Relaxed structures: In5Ga2P4As3

In In5Ga2P4As3, one P atom in 12 (site 3 of 4) was replaced by O, Si or S. All runs used one cell of 42 atoms, in which the atoms and the lattice relaxed.

In5Ga2P4As3 (Cm), relaxed in r2SCAN (our DFT code):
{"group": "Cm", "cell": {"a": 7.179, "b": 4.145, "c": 23.934, "beta": 95.74}, "sites": [["As", "2a", 0.1817, 0.5, 0.0451], ["As", "2a", 0.3231, 0.5, 0.4693], ["As", "2a", 0.4646, 0.5, 0.8938], ["Ga", "2a", 0.216, 0.5, 0.1478], ["Ga", "2a", 0.3573, 0.5, 0.572], ["In", "2a", 0.0013, 0, 0.004], ["In", "2a", 0.0695, 0.5, 0.7086], ["In", "2a", 0.1427, 0, 0.4282], ["In", "2a", 0.2841, 0, 0.8524], ["In", "2a", 0.4281, 0, 0.2845], ["P", "2a", 0.0336, 0.5, 0.6009], ["P", "2a", 0.1071, 0, 0.3212], ["P", "2a", 0.2485, 0, 0.7454], ["P", "2a", 0.3923, 0, 0.1768]]}

In5Ga2P4As3 (Cm), relaxed in PBEsol (our DFT code):
{"group": "Cm", "cell": {"a": 7.152, "b": 4.129, "c": 23.863, "beta": 95.74}, "sites": [["As", "2a", 0.0354, 0, 0.1062], ["As", "2a", 0.1769, 0, 0.5306], ["As", "2a", 0.3182, 0, 0.9546], ["Ga", "2a", 0.1426, 0, 0.4277], ["Ga", "2a", 0.2838, 0, 0.8514], ["In", "2a", 0.0719, 0.5, 0.7155], ["In", "2a", 0.2161, 0.5, 0.1482], ["In", "2a", 0.3573, 0.5, 0.572], ["In", "2a", 0.4306, 0, 0.2917], ["In", "2a", 0.4987, 0.5, 0.9961], ["P", "2a", 0.1077, 0.5, 0.8231], ["P", "2a", 0.2516, 0.5, 0.2549], ["P", "2a", 0.393, 0.5, 0.6788], ["P", "2a", 0.4664, 0, 0.3992]]}

In5Ga2P4As3 (Cm), relaxed in r2SCAN+rVV10 (our DFT code):
{"group": "Cm", "cell": {"a": 7.15, "b": 4.128, "c": 23.853, "beta": 95.74}, "sites": [["As", "2a", 0.0354, 0, 0.1061], ["As", "2a", 0.1769, 0, 0.5306], ["As", "2a", 0.3183, 0, 0.9548], ["Ga", "2a", 0.1426, 0, 0.428], ["Ga", "2a", 0.284, 0, 0.8521], ["In", "2a", 0.0719, 0.5, 0.7156], ["In", "2a", 0.2159, 0.5, 0.1477], ["In", "2a", 0.3573, 0.5, 0.5718], ["In", "2a", 0.4305, 0, 0.2915], ["In", "2a", 0.4987, 0.5, 0.996], ["P", "2a", 0.1077, 0.5, 0.8233], ["P", "2a", 0.2515, 0.5, 0.2546], ["P", "2a", 0.3929, 0.5, 0.6787], ["P", "2a", 0.4664, 0, 0.3992]]}

In5Ga2P4As3 (started in Cm), relaxed in PBE0 (our DFT code):
{"group": "R3m", "cell": {"a": 4.141, "c": 71.391}, "sites": [["As", "3a", 0, 0, 0.0354], ["As", "3a", 0, 0, 0.177], ["As", "3a", 0, 0, 0.3184], ["Ga", "3a", 0, 0, 0.1426], ["Ga", "3a", 0, 0, 0.284], ["In", "3a", 0, 0, 0.4304], ["In", "3a", 0, 0, 0.5718], ["In", "3a", 0, 0, 0.7159], ["In", "3a", 0, 0, 0.8573], ["In", "3a", 0, 0, 0.9987], ["P", "3a", 0, 0, 0.4663], ["P", "3a", 0, 0, 0.6077], ["P", "3a", 0, 0, 0.7515], ["P", "3a", 0, 0, 0.8929]]}

In5Ga2P4As3 (started in Cm), relaxed in HSE06 (our DFT code):
{"group": "R3m", "cell": {"a": 4.146, "c": 71.456}, "sites": [["As", "3a", 0, 0, 0.6816], ["As", "3a", 0, 0, 0.823], ["As", "3a", 0, 0, 0.9645], ["Ga", "3a", 0, 0, 0.716], ["Ga", "3a", 0, 0, 0.8574], ["In", "3a", 0, 0, 0.0013], ["In", "3a", 0, 0, 0.1427], ["In", "3a", 0, 0, 0.2841], ["In", "3a", 0, 0, 0.4282], ["In", "3a", 0, 0, 0.5696], ["P", "3a", 0, 0, 0.1071], ["P", "3a", 0, 0, 0.2485], ["P", "3a", 0, 0, 0.3923], ["P", "3a", 0, 0, 0.5337]]}

In5Ga2P4As3 (Cm), relaxed in LDA (CP2K):
{"group": "Cm", "cell": {"a": 7.104, "b": 4.102, "c": 23.713, "beta": 95.74}, "sites": [["As", "2a", 0.0354, 0, 0.1062], ["As", "2a", 0.1769, 0, 0.5306], ["As", "2a", 0.3182, 0, 0.9546], ["Ga", "2a", 0.1426, 0, 0.4277], ["Ga", "2a", 0.2838, 0, 0.8514], ["In", "2a", 0.0718, 0.5, 0.7155], ["In", "2a", 0.216, 0.5, 0.1482], ["In", "2a", 0.3574, 0.5, 0.572], ["In", "2a", 0.4306, 0, 0.2918], ["In", "2a", 0.4987, 0.5, 0.9961], ["P", "2a", 0.1076, 0.5, 0.8231], ["P", "2a", 0.2516, 0.5, 0.2549], ["P", "2a", 0.393, 0.5, 0.6788], ["P", "2a", 0.4664, 0, 0.3992]]}

O substituting for P (site 3 of 4) in In5Ga2P4As3 (Cm), 1 in 12, spin-polarized, relaxed in r2SCAN (our DFT code):
42
Lattice="-0.0002 -7.1439 -0.0001 -6.1867 -3.5721 0.0001 2.0625 -1.1908 -23.6431" pbc="T T T"
In -2.062 -8.334 -23.523
In -4.123 -4.764 -23.483
In -0.001 -4.763 -23.523
As -4.125 -7.159 -22.516
As -0.011 -7.138 -22.516
As -2.05 -3.564 -22.516
Ga -4.124 -7.149 -20.067
Ga -0.003 -7.142 -20.068
Ga -2.058 -3.57 -20.067
P -4.124 -9.56 -19.381
P -2.092 -5.936 -19.381
P 0.03 -2.364 -19.381
In -4.125 -9.727 -16.815
In -2.237 -5.853 -16.815
In 0.174 -2.28 -16.815
P -2.062 -8.335 -16.055
O -4.125 -4.763 -16.084
P 0 -4.762 -16.055
In -4.125 -4.763 -13.814
In -2.062 -8.334 -13.528
In 0 -4.763 -13.528
As 0.049 -7.172 -12.636
As -4.125 -7.087 -12.636
As -2.112 -3.6 -12.636
Ga 0.028 -7.16 -10.182
Ga -4.125 -7.111 -10.182
Ga -2.091 -3.588 -10.182
P -4.124 -9.511 -9.493
P -2.051 -5.96 -9.493
P -0.012 -2.388 -9.493
In -4.124 -9.52 -6.926
In -2.058 -5.956 -6.926
In -0.004 -2.385 -6.926
P -2.061 -8.334 -6.034
P -4.125 -4.762 -6.048
P 0 -4.764 -6.034
In -2.056 -8.331 -3.487
In -4.13 -4.759 -3.498
In 0 -4.769 -3.487
As -4.125 -7.142 -2.5
As 0.002 -7.145 -2.472
As -2.064 -3.573 -2.5

O substituting for P (site 3 of 4) in In5Ga2P4As3 (Cm), 1 in 12, spin-polarized, relaxed in PBEsol (our DFT code):
42
Lattice="0 -7.1178 -0.0001 -6.1642 -3.5589 0.0001 2.0554 -1.1867 -23.5458" pbc="T T T"
In -2.054 -8.303 -23.431
In -4.107 -4.747 -23.382
In 0 -4.746 -23.431
As -4.11 -7.135 -22.419
As -0.012 -7.111 -22.42
As -2.04 -3.55 -22.419
Ga -4.108 -7.127 -19.973
Ga -0.006 -7.114 -19.974
Ga -2.046 -3.555 -19.973
P -4.109 -9.526 -19.301
P -2.084 -5.915 -19.301
P 0.031 -2.356 -19.301
In -4.11 -9.688 -16.746
In -2.225 -5.833 -16.745
In 0.171 -2.273 -16.746
P -2.055 -8.305 -15.99
O -4.11 -4.745 -16.022
P 0.001 -4.744 -15.99
In -4.109 -4.745 -13.762
In -2.055 -8.304 -13.474
In 0 -4.745 -13.474
As -4.11 -7.058 -12.583
As 0.051 -7.147 -12.583
As -2.106 -3.589 -12.583
Ga -4.109 -7.085 -10.131
Ga 0.028 -7.134 -10.131
Ga -2.083 -3.575 -10.131
P -4.109 -9.474 -9.456
P -2.042 -5.939 -9.456
P -0.014 -2.381 -9.456
In -4.108 -9.484 -6.901
In -2.049 -5.935 -6.901
In -0.005 -2.377 -6.901
P -2.053 -8.304 -6.013
P -4.11 -4.745 -6.03
P 0.001 -4.747 -6.013
In -2.047 -8.3 -3.479
In 0 -4.754 -3.479
In -4.117 -4.741 -3.493
As -4.109 -7.115 -2.494
As 0.003 -7.119 -2.459
As -2.057 -3.56 -2.494

O substituting for P (site 3 of 4) in In5Ga2P4As3 (Cm), 1 in 12, spin-polarized, relaxed in r2SCAN+rVV10 (our DFT code):
42
Lattice="0.0005 -7.1116 0 -6.1591 -3.5553 0 2.0534 -1.1855 -23.5695" pbc="T T T"
In -2.052 -8.296 -23.454
In -0.001 -4.742 -23.454
In -4.104 -4.742 -23.41
As -4.106 -7.127 -22.443
As -0.011 -7.105 -22.444
As -2.04 -3.547 -22.443
Ga -4.105 -7.118 -20.004
Ga -0.004 -7.109 -20.005
Ga -2.047 -3.553 -20.004
P -4.105 -9.515 -19.318
P -2.081 -5.91 -19.317
P 0.029 -2.354 -19.318
In -4.108 -9.684 -16.76
In -2.229 -5.824 -16.757
In 0.174 -2.267 -16.76
P -2.054 -8.299 -16.004
O -4.108 -4.739 -16.04
P 0.002 -4.739 -16.004
In -4.106 -4.741 -13.781
In -2.053 -8.297 -13.484
In 0.001 -4.741 -13.484
As -4.105 -7.05 -12.594
As 0.053 -7.142 -12.595
As -2.105 -3.586 -12.594
Ga -4.106 -7.079 -10.15
Ga -2.081 -3.572 -10.15
Ga 0.029 -7.128 -10.15
P -4.105 -9.467 -9.465
P -2.04 -5.933 -9.465
P -0.013 -2.379 -9.465
In -4.104 -9.476 -6.908
In -2.048 -5.929 -6.908
In -0.004 -2.375 -6.908
P -2.05 -8.296 -6.015
P -4.106 -4.741 -6.03
P 0.001 -4.743 -6.015
In -2.046 -8.293 -3.478
In -4.112 -4.737 -3.491
In 0 -4.749 -3.478
As -4.105 -7.109 -2.491
As 0.003 -7.113 -2.46
As -2.055 -3.557 -2.491

Si substituting for P (site 3 of 4) in In5Ga2P4As3 (Cm), 1 in 12, relaxed in r2SCAN (our DFT code):
42
Lattice="-0.0003 -7.1739 0.0007 -6.2126 -3.5872 -0.0007 2.0669 -1.1933 -23.9157" pbc="T T T"
In -2.075 -8.368 -23.823
In -4.146 -4.78 -23.84
In -0.004 -4.78 -23.823
As -4.146 -7.166 -22.845
As 0 -7.174 -22.844
As -2.08 -3.588 -22.845
Ga -4.146 -7.166 -20.383
Ga 0.001 -7.174 -20.382
Ga -2.08 -3.587 -20.383
P -4.146 -9.547 -19.705
P -2.062 -5.983 -19.704
P -0.018 -2.397 -19.705
In -4.144 -9.573 -17.122
In -2.081 -5.973 -17.122
In 0.005 -2.385 -17.122
P -2.075 -8.367 -16.238
Si -4.146 -4.78 -16.219
P -0.004 -4.781 -16.238
In -2.073 -8.369 -13.69
In -4.143 -4.782 -13.686
In -0.002 -4.782 -13.69
As -4.144 -7.174 -12.662
As -0.003 -7.172 -12.662
As -2.072 -3.585 -12.662
Ga -4.142 -7.184 -10.222
Ga -0.009 -7.169 -10.222
Ga -2.063 -3.582 -10.222
P -4.143 -9.571 -9.527
P -2.076 -5.975 -9.527
P 0.005 -2.388 -9.527
In -4.143 -9.567 -6.968
In -2.074 -5.977 -6.968
In 0.001 -2.389 -6.968
P -2.073 -8.369 -6.085
P -4.142 -4.782 -6.08
P -0.001 -4.781 -6.085
In -2.074 -8.371 -3.542
In -4.14 -4.784 -3.537
In -0.001 -4.779 -3.542
As -4.143 -7.175 -2.536
As -0.002 -7.173 -2.547
As -2.071 -3.586 -2.536

Si substituting for P (site 3 of 4) in In5Ga2P4As3 (Cm), 1 in 12, relaxed in PBEsol (our DFT code):
42
Lattice="0.0001 -7.1462 0.0008 -6.1888 -3.573 -0.0008 2.0586 -1.1885 -23.8116" pbc="T T T"
In -2.067 -8.335 -23.719
In -4.131 -4.761 -23.739
In -0.004 -4.761 -23.719
As -4.13 -7.137 -22.738
As 0.001 -7.146 -22.737
As -2.073 -3.574 -22.738
Ga -4.13 -7.137 -20.278
Ga 0.001 -7.147 -20.277
Ga -2.073 -3.574 -20.278
P -4.13 -9.509 -19.614
P -2.054 -5.96 -19.613
P -0.019 -2.388 -19.614
In -4.129 -9.533 -17.041
In -2.071 -5.95 -17.041
In 0.002 -2.377 -17.041
P -2.067 -8.334 -16.172
Si -4.131 -4.761 -16.155
P -0.004 -4.762 -16.172
In -2.065 -8.336 -13.638
In -4.127 -4.763 -13.631
In -0.002 -4.763 -13.638
As -4.128 -7.146 -12.609
As -0.003 -7.144 -12.609
As -2.064 -3.571 -12.609
Ga -4.126 -7.156 -10.172
Ga -0.009 -7.141 -10.172
Ga -2.054 -3.568 -10.172
P -4.127 -9.535 -9.491
P -2.069 -5.952 -9.491
P 0.005 -2.378 -9.491
In -4.127 -9.531 -6.943
In -2.066 -5.953 -6.943
In 0.001 -2.38 -6.943
P -2.065 -8.337 -6.066
P -4.126 -4.764 -6.059
P -0.001 -4.763 -6.066
In -2.066 -8.339 -3.536
In -4.123 -4.766 -3.53
In 0 -4.76 -3.536
As -4.126 -7.147 -2.526
As -0.002 -7.145 -2.539
As -2.062 -3.572 -2.526

Si substituting for P (site 3 of 4) in In5Ga2P4As3 (Cm), 1 in 12, relaxed in r2SCAN+rVV10 (our DFT code):
42
Lattice="0.0005 -7.1435 0.0004 -6.1867 -3.5713 -0.0004 2.0602 -1.1895 -23.8386" pbc="T T T"
In -4.127 -4.76 -23.765
In -2.064 -8.333 -23.747
In -0.001 -4.761 -23.747
As -4.126 -7.136 -22.768
As 0.003 -7.145 -22.767
As -2.069 -3.574 -22.768
Ga -4.126 -7.135 -20.314
Ga 0.004 -7.146 -20.314
Ga -2.07 -3.574 -20.314
P -4.126 -9.507 -19.643
P -2.05 -5.96 -19.642
P -0.016 -2.388 -19.643
In -4.126 -9.532 -17.069
In -2.071 -5.947 -17.069
In 0.006 -2.375 -17.069
P -2.064 -8.333 -16.186
Si -4.126 -4.761 -16.165
P -0.002 -4.761 -16.186
In -2.063 -8.333 -13.649
In -4.125 -4.762 -13.641
In -0.001 -4.762 -13.649
As -4.125 -7.145 -12.619
As -0.002 -7.142 -12.619
As -2.061 -3.57 -12.619
Ga -4.124 -7.153 -10.188
Ga -0.008 -7.138 -10.188
Ga -2.054 -3.566 -10.188
P -4.125 -9.531 -9.498
P -2.068 -5.949 -9.498
P 0.005 -2.378 -9.498
In -4.125 -9.527 -6.948
In -2.064 -5.951 -6.948
In 0.002 -2.379 -6.948
P -2.063 -8.334 -6.066
P -4.124 -4.762 -6.059
P 0 -4.761 -6.066
In -2.065 -8.335 -3.533
In -4.122 -4.764 -3.527
In 0 -4.759 -3.533
As -4.124 -7.144 -2.525
As -0.001 -7.143 -2.538
As -2.061 -3.571 -2.525

Si substituting for P (site 3 of 4) in In5Ga2P4As3 (Cm), 1 in 12, relaxed in HSE06 (our DFT code):
42
Lattice="0.0009 -7.1723 0.0001 -6.2119 -3.5853 -0.0001 2.0703 -1.1953 -23.9409" pbc="T T T"
In -2.071 -8.367 -23.855
In -4.142 -4.78 -23.871
In 0 -4.781 -23.855
As -4.141 -7.166 -22.877
As 0.004 -7.174 -22.877
As -2.075 -3.589 -22.877
Ga -4.141 -7.166 -20.408
Ga 0.005 -7.175 -20.408
Ga -2.076 -3.589 -20.408
P -4.141 -9.547 -19.723
P -2.057 -5.984 -19.723
P -0.013 -2.398 -19.723
In -4.142 -9.568 -17.146
In -2.076 -5.973 -17.145
In 0.004 -2.386 -17.146
P -2.07 -8.368 -16.253
P 0.001 -4.781 -16.253
Si -4.141 -4.781 -16.228
In -2.07 -8.367 -13.706
In -4.141 -4.781 -13.695
In 0 -4.781 -13.706
As -4.141 -7.175 -12.676
As -0.002 -7.171 -12.676
As -2.068 -3.584 -12.676
Ga -4.141 -7.182 -10.227
Ga -0.008 -7.167 -10.227
Ga -2.062 -3.581 -10.227
P -4.141 -9.569 -9.526
P -2.075 -5.974 -9.526
P 0.005 -2.388 -9.526
In -4.141 -9.565 -6.968
In -2.072 -5.976 -6.968
In 0.002 -2.389 -6.968
P -2.07 -8.368 -6.091
P -4.14 -4.781 -6.085
P 0.001 -4.781 -6.091
In -2.072 -8.369 -3.548
In -4.139 -4.782 -3.543
In 0 -4.779 -3.548
As 0 -7.172 -2.555
As -4.14 -7.173 -2.544
As -2.069 -3.585 -2.544

S substituting for P (site 3 of 4) in In5Ga2P4As3 (Cm), 1 in 12, relaxed in r2SCAN (our DFT code):
42
Lattice="-0.0059 -7.2046 -0.0006 -6.2364 -3.6074 0.0006 2.0801 -1.2009 -23.8539" pbc="T T T"
In -2.085 -8.407 -23.772
In -4.161 -4.806 -23.771
In -0.004 -4.803 -23.772
As -4.163 -7.207 -22.79
As -0.008 -7.203 -22.789
As -2.082 -3.603 -22.79
Ga -4.158 -7.215 -20.344
Ga -0.009 -7.203 -20.343
Ga -2.073 -3.604 -20.344
P -4.164 -9.623 -19.663
P -2.092 -6 -19.662
P 0.009 -2.395 -19.663
In -4.159 -9.549 -17.126
In -2.016 -6.044 -17.125
In -0.052 -2.436 -17.126
P -2.083 -8.412 -16.167
S -4.154 -4.81 -16.196
P 0.001 -4.802 -16.167
In -2.081 -8.41 -13.606
In 0 -4.805 -13.606
In -4.155 -4.809 -13.546
As -4.159 -7.22 -12.639
As -0.013 -7.201 -12.64
As -2.069 -3.6 -12.639
Ga -4.157 -7.207 -10.161
Ga 0 -7.208 -10.162
Ga -2.079 -3.609 -10.161
P -4.164 -9.615 -9.518
P -2.084 -6.005 -9.516
P 0.002 -2.399 -9.518
In -4.16 -9.614 -6.947
In -2.08 -6.007 -6.946
In 0.003 -2.402 -6.947
P -2.083 -8.409 -6.079
P -4.156 -4.808 -6.073
P -0.001 -4.804 -6.079
In -2.086 -8.406 -3.528
In -4.161 -4.806 -3.523
In -0.005 -4.802 -3.528
As -4.164 -7.207 -2.542
As -0.01 -7.202 -2.544
As -2.083 -3.602 -2.542

S substituting for P (site 3 of 4) in In5Ga2P4As3 (Cm), 1 in 12, relaxed in PBEsol (our DFT code):
42
Lattice="-0.0061 -7.1746 -0.0006 -6.2103 -3.5926 0.0006 2.0713 -1.1959 -23.7593" pbc="T T T"
In -2.076 -8.372 -23.681
In -4.142 -4.787 -23.678
In -0.004 -4.783 -23.681
As -4.145 -7.178 -22.697
As -0.008 -7.174 -22.695
As -2.072 -3.588 -22.697
Ga -4.141 -7.186 -20.254
Ga -0.011 -7.172 -20.252
Ga -2.063 -3.588 -20.254
P -4.146 -9.583 -19.584
P -2.084 -5.975 -19.584
P 0.01 -2.385 -19.584
In -4.141 -9.513 -17.055
In -2.01 -6.018 -17.056
In -0.048 -2.425 -17.055
P -2.074 -8.378 -16.102
S -4.136 -4.79 -16.134
P 0.002 -4.782 -16.102
In -2.074 -8.374 -13.556
In -0.001 -4.784 -13.556
In -4.139 -4.788 -13.502
As -4.143 -7.19 -12.586
As -0.014 -7.17 -12.587
As -2.061 -3.585 -12.586
Ga -4.141 -7.175 -10.115
Ga -0.001 -7.178 -10.114
Ga -2.073 -3.594 -10.115
P -4.148 -9.573 -9.481
P -2.076 -5.98 -9.479
P 0 -2.389 -9.481
In -4.143 -9.574 -6.922
In -2.071 -5.982 -6.921
In 0.003 -2.392 -6.922
P -2.074 -8.374 -6.059
P -4.139 -4.789 -6.054
P -0.001 -4.784 -6.059
In -2.077 -8.371 -3.521
In -4.143 -4.786 -3.517
In -0.005 -4.783 -3.521
As -4.147 -7.178 -2.535
As -0.009 -7.173 -2.535
As -2.074 -3.587 -2.535

S substituting for P (site 3 of 4) in In5Ga2P4As3 (Cm), 1 in 12, relaxed in r2SCAN+rVV10 (our DFT code):
42
Lattice="-0.0053 -7.1747 -0.0018 -6.2108 -3.5919 0.0018 2.0788 -1.2002 -23.7598" pbc="T T T"
In -2.068 -8.377 -23.678
In -4.135 -4.79 -23.675
In 0.004 -4.787 -23.678
As -4.137 -7.182 -22.696
As 0.001 -7.178 -22.696
As -2.065 -3.593 -22.696
Ga -4.137 -7.188 -20.258
Ga -0.004 -7.175 -20.259
Ga -2.059 -3.59 -20.258
P -4.141 -9.585 -19.586
P -2.079 -5.977 -19.587
P 0.014 -2.388 -19.586
In -4.134 -9.512 -17.057
In -2.005 -6.02 -17.058
In -0.045 -2.431 -17.057
P -2.066 -8.378 -16.103
S -4.131 -4.793 -16.132
P 0.007 -4.788 -16.103
In -2.069 -8.376 -13.553
In 0.003 -4.786 -13.553
In -4.136 -4.79 -13.496
As -4.138 -7.191 -12.588
As -0.009 -7.172 -12.59
As -2.058 -3.587 -12.588
Ga -4.138 -7.177 -10.12
Ga 0.003 -7.179 -10.121
Ga -2.069 -3.595 -10.12
P -4.144 -9.575 -9.485
P -2.073 -5.981 -9.484
P 0.005 -2.391 -9.485
In -4.14 -9.575 -6.923
In -2.069 -5.983 -6.922
In 0.006 -2.393 -6.923
P -2.071 -8.375 -6.057
P 0.002 -4.785 -6.057
P -4.137 -4.789 -6.049
In -2.075 -8.372 -3.516
In -4.142 -4.786 -3.509
In -0.003 -4.783 -3.516
As -4.145 -7.178 -2.53
As -0.007 -7.174 -2.533
As -2.072 -3.588 -2.53

S substituting for P (site 3 of 4) in In5Ga2P4As3 (Cm), 1 in 12, relaxed in HSE06 (our DFT code):
42
Lattice="0.0039 -7.2025 -0.0008 -6.2395 -3.5978 0.0008 2.086 -1.2043 -23.8527" pbc="T T T"
In -2.071 -8.406 -23.773
In -4.154 -4.802 -23.772
In 0.009 -4.804 -23.773
As -4.15 -7.204 -22.794
As 0.01 -7.206 -22.796
As -2.072 -3.605 -22.794
Ga -4.154 -7.208 -20.338
Ga 0.002 -7.201 -20.34
Ga -2.07 -3.599 -20.338
P -4.15 -9.616 -19.654
P -2.083 -5.998 -19.654
P 0.017 -2.398 -19.654
In -4.153 -9.536 -17.121
In -2.02 -6.034 -17.121
In -0.054 -2.436 -17.121
P -2.071 -8.402 -16.17
S -4.156 -4.801 -16.196
P 0.006 -4.805 -16.17
In -2.075 -8.402 -13.611
In 0.004 -4.802 -13.611
In -4.158 -4.799 -13.549
As -4.155 -7.212 -12.646
As -0.004 -7.198 -12.646
As -2.067 -3.596 -12.646
Ga -4.157 -7.199 -10.158
Ga 0.007 -7.204 -10.16
Ga -2.079 -3.601 -10.158
P -4.153 -9.607 -9.51
P -2.078 -6 -9.51
P 0.008 -2.4 -9.51
In -4.155 -9.603 -6.941
In -2.078 -6 -6.942
In 0.004 -2.4 -6.941
P -2.074 -8.403 -6.079
P -4.156 -4.801 -6.073
P 0.004 -4.803 -6.079
In -2.075 -8.402 -3.529
In -4.158 -4.8 -3.524
In 0.003 -4.802 -3.529
As -4.155 -7.202 -2.547
As 0.005 -7.203 -2.549
As -2.076 -3.601 -2.547

S substituting for P (site 3 of 4) in In5Ga2P4As3 (Cm), 1 in 12, relaxed in LDA (CP2K):
42
Lattice="-0.0066 -7.1267 -0.0004 -6.1686 -3.5691 0.0004 2.0565 -1.1873 -23.6114" pbc="T T T"
In -2.064 -8.316 -23.533
In -4.116 -4.754 -23.531
In -0.006 -4.751 -23.533
As -4.12 -7.13 -22.555
As -0.01 -7.125 -22.554
As -2.061 -3.563 -22.555
Ga -4.115 -7.138 -20.126
Ga -0.013 -7.123 -20.124
Ga -2.051 -3.563 -20.126
P -4.121 -9.518 -19.462
P -2.072 -5.934 -19.461
P 0.007 -2.368 -19.462
In -4.113 -9.452 -16.948
In -1.999 -5.977 -16.948
In -0.046 -2.407 -16.948
P -2.061 -8.322 -16.002
S -4.108 -4.758 -16.035
P 0.002 -4.75 -16.002
In -2.059 -8.319 -13.472
In 0 -4.753 -13.472
In -4.11 -4.758 -13.426
As -4.114 -7.142 -12.507
As -0.013 -7.123 -12.509
As -2.047 -3.562 -12.507
Ga -4.113 -7.128 -10.051
Ga -0.001 -7.13 -10.051
Ga -2.059 -3.57 -10.051
P -4.12 -9.509 -9.422
P -2.062 -5.94 -9.42
P 0 -2.373 -9.422
In -4.115 -9.51 -6.88
In -2.057 -5.943 -6.878
In 0.003 -2.377 -6.88
P -2.06 -8.319 -6.021
P -4.111 -4.757 -6.017
P -0.001 -4.752 -6.021
In -2.064 -8.315 -3.499
In -4.116 -4.754 -3.495
In -0.006 -4.75 -3.499
As -4.12 -7.13 -2.52
As -0.011 -7.124 -2.52
As -2.061 -3.563 -2.52
